Relaxed structures: ScSbTe

In ScSbTe, one Te atom in 10 was replaced by Cl, Se or Br. All runs used one cell of 30 atoms, in which the atoms and the lattice relaxed.

ScSbTe (I4/mmm), relaxed in r2SCAN (our DFT code):
{"group": "I4/mmm", "cell": {"a": 4.171, "c": 17.79}, "sites": [["Sb", "4c", 0, 0.5, 0], ["Sc", "4e", 0, 0, 0.1399], ["Te", "4e", 0, 0, 0.3109]]}

ScSbTe (I4/mmm), relaxed in PBEsol (our DFT code):
{"group": "I4/mmm", "cell": {"a": 4.128, "c": 17.43}, "sites": [["Sb", "4c", 0, 0.5, 0], ["Sc", "4e", 0, 0, 0.1384], ["Te", "4e", 0, 0, 0.3107]]}

ScSbTe (I4/mmm), relaxed in MS1 (VASP):
{"group": "I4/mmm", "cell": {"a": 4.167, "c": 17.705}, "sites": [["Sb", "4c", 0, 0.5, 0], ["Sc", "4e", 0, 0, 0.1395], ["Te", "4e", 0, 0, 0.3106]]}

ScSbTe (I4/mmm), relaxed in r2SCAN+D3(BJ) (our DFT code):
{"group": "I4/mmm", "cell": {"a": 4.144, "c": 17.625}, "sites": [["Sb", "4c", 0, 0.5, 0], ["Sc", "4e", 0, 0, 0.1395], ["Te", "4e", 0, 0, 0.3109]]}

ScSbTe (I4/mmm), relaxed in PBE0 (our DFT code):
{"group": "I4/mmm", "cell": {"a": 4.135, "c": 17.77}, "sites": [["Sb", "4c", 0, 0.5, 0], ["Sc", "4e", 0, 0, 0.1405], ["Te", "4e", 0, 0, 0.3102]]}

ScSbTe (I4/mmm), relaxed in HSE06 (our DFT code):
{"group": "I4/mmm", "cell": {"a": 4.137, "c": 17.774}, "sites": [["Sb", "4c", 0, 0.5, 0], ["Sc", "4e", 0, 0, 0.1405], ["Te", "4e", 0, 0, 0.3103]]}

Cl substituting for Te in ScSbTe (I4/mmm), 1 in 10, relaxed in r2SCAN (our DFT code):
{"group": "I4", "cell": {"a": 9.349, "c": 17.584}, "sites": [["Cl", "2a", 0, 0, 0.8851], ["Sb", "4b", 0, 0.5, 0.1997], ["Sb", "8c", 0.1007, 0.7997, 0.7022], ["Sb", "8c", 0.1023, 0.7996, 0.1999], ["Sc", "2a", 0, 0, 0.0608], ["Sc", "2a", 0, 0, 0.3378], ["Sc", "8c", 0.0978, 0.2998, 0.5617], ["Sc", "8c", 0.1019, 0.308, 0.8384], ["Te", "2a", 0, 0, 0.5109], ["Te", "8c", 0.099, 0.2955, 0.0098], ["Te", "8c", 0.1014, 0.3006, 0.3895]]}

Cl substituting for Te in ScSbTe (I4/mmm), 1 in 10, relaxed in PBEsol (our DFT code):
{"group": "I4", "cell": {"a": 9.249, "c": 17.23}, "sites": [["Cl", "2a", 0, 0, 0.4875], ["Sb", "4b", 0, 0.5, 0.3002], ["Sb", "8c", 0.1, 0.8003, 0.3023], ["Sb", "8c", 0.101, 0.8004, 0.799], ["Sc", "2a", 0, 0, 0.6581], ["Sc", "2a", 0, 0, 0.9365], ["Sc", "8c", 0.098, 0.299, 0.1632], ["Sc", "8c", 0.1024, 0.3067, 0.4376], ["Te", "2a", 0, 0, 0.1106], ["Te", "8c", 0.0995, 0.2978, 0.61], ["Te", "8c", 0.1019, 0.3002, 0.9896]]}

Cl substituting for Te in ScSbTe (I4/mmm), 1 in 10, relaxed in MS1 (VASP):
{"group": "I4", "cell": {"a": 9.348, "c": 17.556}, "sites": [["Cl", "2a", 0, 0, 0.4866], ["Sb", "4b", 0, 0.5, 0.3002], ["Sb", "8c", 0.1002, 0.8002, 0.3021], ["Sb", "8c", 0.1003, 0.8004, 0.7991], ["Sc", "2a", 0, 0, 0.658], ["Sc", "2a", 0, 0, 0.9371], ["Sc", "8c", 0.099, 0.2985, 0.1623], ["Sc", "8c", 0.1029, 0.3081, 0.4385], ["Te", "2a", 0, 0, 0.1104], ["Te", "8c", 0.0992, 0.2974, 0.6097], ["Te", "8c", 0.102, 0.3001, 0.9901]]}

Cl substituting for Te in ScSbTe (I4/mmm), 1 in 10, relaxed in r2SCAN+D3(BJ) (our DFT code):
{"group": "I4", "cell": {"a": 9.281, "c": 17.409}, "sites": [["Cl", "2a", 0, 0, 0.4859], ["Sb", "4b", 0, 0.5, 0.2999], ["Sb", "8c", 0.0995, 0.8003, 0.3023], ["Sb", "8c", 0.1008, 0.8003, 0.7994], ["Sc", "2a", 0, 0, 0.659], ["Sc", "2a", 0, 0, 0.9377], ["Sc", "8c", 0.0986, 0.2992, 0.1623], ["Sc", "8c", 0.1026, 0.3065, 0.4382], ["Te", "2a", 0, 0, 0.111], ["Te", "8c", 0.0992, 0.2964, 0.6099], ["Te", "8c", 0.1017, 0.3007, 0.9895]]}

Cl substituting for Te in ScSbTe (I4/mmm), 1 in 10, relaxed in HSE06 (our DFT code):
{"group": "I4", "cell": {"a": 9.286, "c": 17.617}, "sites": [["Cl", "2a", 0, 0, 0.4824], ["Sb", "4b", 0, 0.5, 0.3], ["Sb", "8c", 0.0996, 0.8003, 0.8], ["Sb", "8c", 0.0997, 0.8001, 0.3016], ["Sc", "2a", 0, 0, 0.6621], ["Sc", "2a", 0, 0, 0.9393], ["Sc", "8c", 0.0993, 0.2998, 0.1612], ["Sc", "8c", 0.1028, 0.3062, 0.439], ["Te", "2a", 0, 0, 0.1107], ["Te", "8c", 0.0988, 0.2946, 0.6095], ["Te", "8c", 0.1011, 0.301, 0.9902]]}

Se substituting for Te in ScSbTe (I4/mmm), 1 in 10, relaxed in r2SCAN (our DFT code):
{"group": "I4", "cell": {"a": 9.301, "c": 17.724}, "sites": [["Sb", "4b", 0, 0.5, 0.3006], ["Sb", "8c", 0.0998, 0.8002, 0.3004], ["Sb", "8c", 0.0999, 0.7999, 0.7998], ["Sc", "2a", 0, 0, 0.6535], ["Sc", "2a", 0, 0, 0.9395], ["Sc", "8c", 0.0968, 0.2884, 0.4415], ["Sc", "8c", 0.0997, 0.3006, 0.1604], ["Se", "2a", 0, 0, 0.4875], ["Te", "2a", 0, 0, 0.1108], ["Te", "8c", 0.0995, 0.3012, 0.9891], ["Te", "8c", 0.1, 0.2985, 0.6107]]}

Se substituting for Te in ScSbTe (I4/mmm), 1 in 10, relaxed in PBEsol (our DFT code):
{"group": "I4", "cell": {"a": 9.205, "c": 17.369}, "sites": [["Sb", "4b", 0, 0.5, 0.3016], ["Sb", "8c", 0.0999, 0.8003, 0.2999], ["Sb", "8c", 0.0999, 0.8, 0.7998], ["Sc", "2a", 0, 0, 0.6551], ["Sc", "2a", 0, 0, 0.938], ["Sc", "8c", 0.0969, 0.2887, 0.44], ["Sc", "8c", 0.0995, 0.3007, 0.1618], ["Se", "2a", 0, 0, 0.4878], ["Te", "2a", 0, 0, 0.1105], ["Te", "8c", 0.0991, 0.3011, 0.9892], ["Te", "8c", 0.1002, 0.299, 0.6107]]}

Se substituting for Te in ScSbTe (I4/mmm), 1 in 10, relaxed in MS1 (VASP):
{"group": "I4", "cell": {"a": 9.293, "c": 17.653}, "sites": [["Sb", "4b", 0, 0.5, 0.3012], ["Sb", "8c", 0.0998, 0.8001, 0.3], ["Sb", "8c", 0.1, 0.7999, 0.7998], ["Sc", "2a", 0, 0, 0.655], ["Sc", "2a", 0, 0, 0.9389], ["Sc", "8c", 0.0971, 0.2882, 0.4408], ["Sc", "8c", 0.0996, 0.2998, 0.1607], ["Se", "2a", 0, 0, 0.4883], ["Te", "2a", 0, 0, 0.1102], ["Te", "8c", 0.0988, 0.3013, 0.9893], ["Te", "8c", 0.1001, 0.2991, 0.6106]]}

Se substituting for Te in ScSbTe (I4/mmm), 1 in 10, relaxed in r2SCAN+D3(BJ) (our DFT code):
{"group": "I4", "cell": {"a": 9.24, "c": 17.566}, "sites": [["Sb", "4b", 0, 0.5, 0.3009], ["Sb", "8c", 0.0998, 0.8002, 0.3003], ["Sb", "8c", 0.0999, 0.8, 0.7998], ["Sc", "2a", 0, 0, 0.6541], ["Sc", "2a", 0, 0, 0.9391], ["Sc", "8c", 0.0969, 0.2887, 0.441], ["Sc", "8c", 0.0996, 0.3006, 0.1608], ["Se", "2a", 0, 0, 0.4875], ["Te", "2a", 0, 0, 0.1108], ["Te", "8c", 0.0993, 0.3012, 0.989], ["Te", "8c", 0.1, 0.2985, 0.6108]]}

Se substituting for Te in ScSbTe (I4/mmm), 1 in 10, relaxed in PBE0 (our DFT code):
{"group": "I4", "cell": {"a": 9.223, "c": 17.703}, "sites": [["Sb", "4b", 0, 0.5, 0.3007], ["Sb", "8c", 0.0998, 0.8, 0.7997], ["Sb", "8c", 0.0999, 0.8002, 0.3003], ["Sc", "2a", 0, 0, 0.6538], ["Sc", "2a", 0, 0, 0.9398], ["Sc", "8c", 0.097, 0.289, 0.442], ["Sc", "8c", 0.0996, 0.3006, 0.1598], ["Se", "2a", 0, 0, 0.4882], ["Te", "2a", 0, 0, 0.1101], ["Te", "8c", 0.0993, 0.3013, 0.9897], ["Te", "8c", 0.0999, 0.2983, 0.6102]]}

Se substituting for Te in ScSbTe (I4/mmm), 1 in 10, relaxed in HSE06 (our DFT code):
{"group": "I4", "cell": {"a": 9.227, "c": 17.707}, "sites": [["Sb", "4b", 0, 0.5, 0.3007], ["Sb", "8c", 0.0998, 0.8, 0.7997], ["Sb", "8c", 0.1, 0.8002, 0.3003], ["Sc", "2a", 0, 0, 0.6536], ["Sc", "2a", 0, 0, 0.9399], ["Sc", "8c", 0.0969, 0.2889, 0.442], ["Sc", "8c", 0.0996, 0.3006, 0.1598], ["Se", "2a", 0, 0, 0.4881], ["Te", "2a", 0, 0, 0.1102], ["Te", "8c", 0.0993, 0.3012, 0.9896], ["Te", "8c", 0.1, 0.2984, 0.6102]]}

Br substituting for Te in ScSbTe (I4/mmm), 1 in 10, relaxed in r2SCAN (our DFT code):
{"group": "I4", "cell": {"a": 9.361, "c": 17.619}, "sites": [["Br", "2a", 0, 0, 0.8865], ["Sb", "4b", 0, 0.5, 0.1995], ["Sb", "8c", 0.1007, 0.7996, 0.7018], ["Sb", "8c", 0.1022, 0.7995, 0.1999], ["Sc", "2a", 0, 0, 0.0624], ["Sc", "2a", 0, 0, 0.3378], ["Sc", "8c", 0.0979, 0.2997, 0.5615], ["Sc", "8c", 0.1026, 0.3105, 0.8381], ["Te", "2a", 0, 0, 0.5108], ["Te", "8c", 0.0993, 0.2971, 0.0101], ["Te", "8c", 0.1019, 0.3002, 0.3894]]}

Br substituting for Te in ScSbTe (I4/mmm), 1 in 10, relaxed in PBEsol (our DFT code):
{"group": "I4", "cell": {"a": 9.257, "c": 17.274}, "sites": [["Br", "2a", 0, 0, 0.4877], ["Sb", "4b", 0, 0.5, 0.2997], ["Sb", "8c", 0.1, 0.8, 0.3018], ["Sb", "8c", 0.1012, 0.8002, 0.7994], ["Sc", "2a", 0, 0, 0.6611], ["Sc", "2a", 0, 0, 0.9367], ["Sc", "8c", 0.0982, 0.2991, 0.163], ["Sc", "8c", 0.1027, 0.3086, 0.4372], ["Te", "2a", 0, 0, 0.1105], ["Te", "8c", 0.0996, 0.2985, 0.6102], ["Te", "8c", 0.1022, 0.3, 0.9896]]}

Br substituting for Te in ScSbTe (I4/mmm), 1 in 10, relaxed in MS1 (VASP):
{"group": "I4", "cell": {"a": 9.354, "c": 17.598}, "sites": [["Br", "2a", 0, 0, 0.8868], ["Sb", "4b", 0, 0.5, 0.1997], ["Sb", "8c", 0.1004, 0.8002, 0.1996], ["Sb", "8c", 0.1005, 0.8001, 0.7015], ["Sc", "2a", 0, 0, 0.0609], ["Sc", "2a", 0, 0, 0.3379], ["Sc", "8c", 0.0989, 0.2993, 0.5621], ["Sc", "8c", 0.1028, 0.3101, 0.8379], ["Te", "2a", 0, 0, 0.5105], ["Te", "8c", 0.0995, 0.2982, 0.0099], ["Te", "8c", 0.1024, 0.2999, 0.3901]]}

Br substituting for Te in ScSbTe (I4/mmm), 1 in 10, relaxed in r2SCAN+D3(BJ) (our DFT code):
{"group": "I4", "cell": {"a": 9.296, "c": 17.461}, "sites": [["Br", "2a", 0, 0, 0.4866], ["Sb", "4b", 0, 0.5, 0.2995], ["Sb", "8c", 0.1001, 0.7997, 0.3018], ["Sb", "8c", 0.1018, 0.7998, 0.7998], ["Sc", "2a", 0, 0, 0.662], ["Sc", "2a", 0, 0, 0.9376], ["Sc", "8c", 0.0982, 0.2995, 0.162], ["Sc", "8c", 0.1026, 0.3093, 0.4378], ["Te", "2a", 0, 0, 0.1108], ["Te", "8c", 0.0994, 0.2973, 0.6102], ["Te", "8c", 0.102, 0.3003, 0.9894]]}

Br substituting for Te in ScSbTe (I4/mmm), 1 in 10, relaxed in HSE06 (our DFT code):
{"group": "I4", "cell": {"a": 9.298, "c": 17.642}, "sites": [["Br", "2a", 0, 0, 0.4855], ["Sb", "4b", 0, 0.5, 0.2997], ["Sb", "8c", 0.0995, 0.8003, 0.7999], ["Sb", "8c", 0.0998, 0.8001, 0.3014], ["Sc", "2a", 0, 0, 0.6622], ["Sc", "2a", 0, 0, 0.9393], ["Sc", "8c", 0.0995, 0.2995, 0.161], ["Sc", "8c", 0.1038, 0.3096, 0.4386], ["Te", "2a", 0, 0, 0.1106], ["Te", "8c", 0.0992, 0.2965, 0.6097], ["Te", "8c", 0.1019, 0.3004, 0.9901]]}
